Relaxed structures: KNbS2

In KNbS2, every K atom was replaced by Na, Rb or Cs. Each began in the structure of KNbS2, and the atoms and the lattice relaxed within its symmetry.

KNbS2 (P-6m2), relaxed in LDA (GPAW):
{"group": "P-6m2", "cell": {"a": 3.383, "c": 7.611}, "sites": [["K", "1a", 0, 0, 0], ["Nb", "1b", 0, 0, 0.5], ["S", "2h", "1/3", "2/3", 0.3004]]}

KNbS2 (P-6m2), relaxed in HSE03 (VASP):
{"group": "P-6m2", "cell": {"a": 3.437, "c": 7.768}, "sites": [["K", "1a", 0, 0, 0], ["Nb", "1b", 0, 0, 0.5], ["S", "2h", "1/3", "2/3", 0.3039]]}

NaNbS2 (P-6m2), relaxed in LDA (GPAW):
{"group": "P-6m2", "cell": {"a": 3.339, "c": 7.058}, "sites": [["Na", "1a", 0, 0, 0], ["Nb", "1b", 0, 0, 0.5], ["S", "2h", "1/3", "2/3", 0.2822]]}

NaNbS2 (P-6m2), relaxed in HSE03 (VASP):
{"group": "P-6m2", "cell": {"a": 3.384, "c": 7.155}, "sites": [["Na", "1a", 0, 0, 0], ["Nb", "1b", 0, 0, 0.5], ["S", "2h", "1/3", "2/3", 0.2843]]}

RbNbS2 (P-6m2), relaxed in PBEsol (Quantum ESPRESSO):
{"group": "P-6m2", "cell": {"a": 3.441, "c": 7.975}, "sites": [["Nb", "1b", 0, 0, 0.5], ["Rb", "1a", 0, 0, 0], ["S", "2h", "1/3", "2/3", 0.3095]]}

RbNbS2 (P-6m2), relaxed in LDA (GPAW):
{"group": "P-6m2", "cell": {"a": 3.405, "c": 7.905}, "sites": [["Nb", "1b", 0, 0, 0.5], ["Rb", "1a", 0, 0, 0], ["S", "2h", "1/3", "2/3", 0.3089]]}

RbNbS2 (P-6m2), relaxed in HSE03 (VASP):
{"group": "P-6m2", "cell": {"a": 3.462, "c": 8.042}, "sites": [["Nb", "1b", 0, 0, 0.5], ["Rb", "1a", 0, 0, 0], ["S", "2h", "1/3", "2/3", 0.3115]]}

CsNbS2 (P-6m2), relaxed in LDA (GPAW):
{"group": "P-6m2", "cell": {"a": 3.445, "c": 8.208}, "sites": [["Cs", "1a", 0, 0, 0], ["Nb", "1b", 0, 0, 0.5], ["S", "2h", "1/3", "2/3", 0.3174]]}

CsNbS2 (P-6m2), relaxed in HSE03 (VASP):
{"group": "P-6m2", "cell": {"a": 3.507, "c": 8.334}, "sites": [["Cs", "1a", 0, 0, 0], ["Nb", "1b", 0, 0, 0.5], ["S", "2h", "1/3", "2/3", 0.3196]]}

RbNbS2 (P-6m2), held on the lattice of KNbS2, relaxed in r2SCAN (VASP):
{"group": "P-6m2", "cell": {"a": 3.459, "c": 7.773}, "sites": [["Nb", "1b", 0, 0, 0.5], ["Rb", "1a", 0, 0, 0], ["S", "2h", "1/3", "2/3", 0.3061]]}

RbNbS2 (P-6m2), held on the lattice of KNbS2, relaxed in PBEsol (Quantum ESPRESSO):
{"group": "P-6m2", "cell": {"a": 3.418, "c": 7.702}, "sites": [["Nb", "1b", 0, 0, 0.5], ["Rb", "1a", 0, 0, 0], ["S", "2h", "1/3", "2/3", 0.305]]}

RbNbS2 (P-6m2), held on the lattice of KNbS2, relaxed in LDA (GPAW):
{"group": "P-6m2", "cell": {"a": 3.383, "c": 7.611}, "sites": [["Nb", "1b", 0, 0, 0.5], ["Rb", "1a", 0, 0, 0], ["S", "2h", "1/3", "2/3", 0.3042]]}

RbNbS2 (P-6m2), held on the lattice of KNbS2, relaxed in HSE03 (VASP):
{"group": "P-6m2", "cell": {"a": 3.438, "c": 7.768}, "sites": [["Nb", "1b", 0, 0, 0.5], ["Rb", "1a", 0, 0, 0], ["S", "2h", "1/3", "2/3", 0.3071]]}
